Crystal record: SrInNiO4 (Pnma)

The starting structure is that of BaTlVO4 (Pnma), with V replaced by Ni, Tl replaced by In, and Ba replaced by Sr.

Method
VASP relaxed the atoms and the lattice in PBE+U, with PBE PAW potentials (O, Ni_pv, Sr_sv, In_d), a 520 eV cutoff, Gaussian smearing of 0.05 eV, U = 6.2 eV on Ni d and 4×4×2 k-points along the computed cell's own vectors. r2SCAN was run once at that geometry, with no U, from the same starting spins. The spins are collinear and spin–orbit coupling is left out, so no moment has an orbital part. An atom's moment is the part within a sphere round it, so the atoms' moments needn't add up to the cell's. In a test, such moments on V to Ni lay typically 0.2 to 0.4 μB from measured ordered moments. In a test, a search of spin orders like the one below ended with antiparallel spins for three in four known antiferromagnets, and with parallel ones for seven in eight ferromagnets.

Computing times, on virtual CPUs of a shared server
Method | k-points | Work | Runs | Total CPU time
PBE+U (VASP) | 4×4×2 | 1 cell of 28 atoms, relaxed | 14 | 20 h
r2SCAN (VASP) | 4×4×2 | 1 cell of 28 atoms, fixed geometry | 1 | 2.8 h
A total includes any relaxation, mostly from another method's geometry, and further runs for band edges, spin states, other properties or references, whose cells and meshes can differ.

A machine-learned potential finds that the relaxed structure, once disturbed, distorts and gains about 27 meV per atom or more. The atoms moved far, or the cell changed much in shape, as it relaxed. So its bonds may not be those of the starting structure. The PBE+U formation energy is against the pure elements, each relaxed by the same method but with no U on Ni. It includes the fitted corrections of Wang et al. (2021) that the Materials Project uses: −0.687 eV for each O and −2.541 eV for each Ni. In a test on known compounds, such values lay typically 0.05 eV per atom from measured enthalpies, and over 0.18 in one case of ten. It doesn't show whether the crystal is stable against other compounds.

Results
Property | Method and value
Net spin moment of the 28-atom cell | PBE+U gives 0.00 μB, r2SCAN gives 0.00 μB
Formation energy | PBE+U gives −1.811 eV/atom
Volume | PBE+U gives 16.37 Å³ per atom

In PBE+U the state given has antiparallel spins that cancel, and a gap at the computed k-points. Its spins started with sizes of 3 μB on Ni. The crystal was first relaxed from a start with parallel spins, and two other patterns of signs were then tried at that geometry. The lower lay 6 meV per atom of Ni below the first state, so it was relaxed in its turn and is the one given. The first had parallel spins, with a net moment of 12.00 μB for this cell. So small a difference leaves the true order open. The relaxation kept the symmetry of the atoms and their starting spins. Any distortions of under 0.02 Å were then averaged out.

Structure
The crystal is orthorhombic (Pnma). Its 28-atom cell in extended XYZ format, in Å:
28
Lattice="6.473 0 0 0 5.7799 0 0 0 12.2488" pbc="T T T"
O 2.259 4.335 0.252
O 4.214 1.445 11.997
O 5.495 4.335 5.873
O 0.978 1.445 6.376
O 5.805 4.335 11.298
O 0.668 1.445 0.951
O 2.569 4.335 7.075
O 3.904 1.445 5.173
O 1.57 0.157 10.176
O 4.903 3.047 2.073
O 4.807 2.733 8.197
O 1.666 5.623 4.051
O 4.903 5.623 2.073
O 1.57 2.733 10.176
O 1.666 3.047 4.051
O 4.807 0.157 8.197
Ni 4.363 4.335 7.462
Ni 2.11 1.445 4.787
Ni 1.127 4.335 10.911
Ni 5.346 1.445 1.338
Sr 0.7 4.335 2.116
Sr 5.773 1.445 10.132
Sr 3.937 4.335 4.008
Sr 2.536 1.445 8.241
In 1.06 4.335 5.684
In 5.413 1.445 6.564
In 4.297 4.335 0.44
In 2.176 1.445 11.809

Spin moments in μB, in the same order of atoms:
PBE+U: −0.10 0.10 0.10 −0.10 −0.18 0.18 0.18 −0.18 −0.20 0.20 0.20 −0.20 0.20 −0.20 −0.20 0.20 2.07 −2.07 −2.07 2.07 −0.01 0.01 0.01 −0.01 0.02 −0.02 −0.02 0.02
r2SCAN: −0.13 0.13 0.13 −0.13 −0.22 0.22 0.22 −0.22 −0.23 0.23 0.23 −0.23 0.23 −0.23 −0.23 0.23 1.92 −1.93 −1.93 1.92 −0.01 0.01 0.01 −0.01 0.03 −0.03 −0.03 0.03